Relaxed structures: InSe

Biaxial strain was applied to InSe in the (0001) plane. Positive strain is tensile. The atoms and the rest of the lattice relaxed, so that the only stress is the imposed one.

InSe (R3m), -0.5% biaxial strain in the (0001) plane, relaxed in PBE+D3(BJ) (VASP):
{"group": "R3m", "cell": {"a": 4.018, "c": 25.007}, "sites": [["In", "3a", 0, 0, 0.0003], ["In", "3a", 0, 0, 0.1119], ["Se", "3a", 0, 0, 0.6151], ["Se", "3a", 0, 0, 0.8304]]}

InSe (R3m), +0.5% biaxial strain in the (0001) plane, relaxed in PBE+D3(BJ) (VASP):
{"group": "R3m", "cell": {"a": 4.059, "c": 24.816}, "sites": [["In", "3a", 0, 0, 0.0002], ["In", "3a", 0, 0, 0.8876], ["Se", "3a", 0, 0, 0.1697], ["Se", "3a", 0, 0, 0.3849]]}

InSe (R3m), +1% biaxial strain in the (0001) plane, relaxed in PBE+D3(BJ) (VASP):
{"group": "R3m", "cell": {"a": 4.079, "c": 24.714}, "sites": [["In", "3a", 0, 0, 0.0005], ["In", "3a", 0, 0, 0.8873], ["Se", "3a", 0, 0, 0.1697], ["Se", "3a", 0, 0, 0.3849]]}

InSe (R3m), +1% biaxial strain in the (0001) plane, relaxed in rVV10 (our DFT code):
{"group": "R3m", "cell": {"a": 4.159, "c": 24.859}, "sites": [["In", "3a", 0, 0, 0.1132], ["In", "3a", 0, 0, 0.999], ["Se", "3a", 0, 0, 0.615], ["Se", "3a", 0, 0, 0.8305]]}

InSe (R3m), +1% biaxial strain in the (0001) plane, relaxed in r2SCAN+rVV10 (our DFT code):
{"group": "R3m", "cell": {"a": 4.059, "c": 25.05}, "sites": [["In", "3a", 0, 0, 0.0005], ["In", "3a", 0, 0, 0.1117], ["Se", "3a", 0, 0, 0.6175], ["Se", "3a", 0, 0, 0.8281]]}

InSe (R3m), +1% biaxial strain in the (0001) plane, relaxed in LDA (CP2K):
{"group": "R3m", "cell": {"a": 4.023, "c": 24.399}, "sites": [["In", "3a", 0, 0, 0.1125], ["In", "3a", 0, 0, 0.9997], ["Se", "3a", 0, 0, 0.6151], ["Se", "3a", 0, 0, 0.8304]]}

InSe (R3m), +1% biaxial strain in the (0001) plane, other dimensions held, relaxed in PBE+D3(BJ) (VASP):
{"group": "R3m", "cell": {"a": 4.079, "c": 24.934}, "sites": [["In", "3a", 0, 0, 0.0001], ["In", "3a", 0, 0, 0.8877], ["Se", "3a", 0, 0, 0.1704], ["Se", "3a", 0, 0, 0.3841]]}
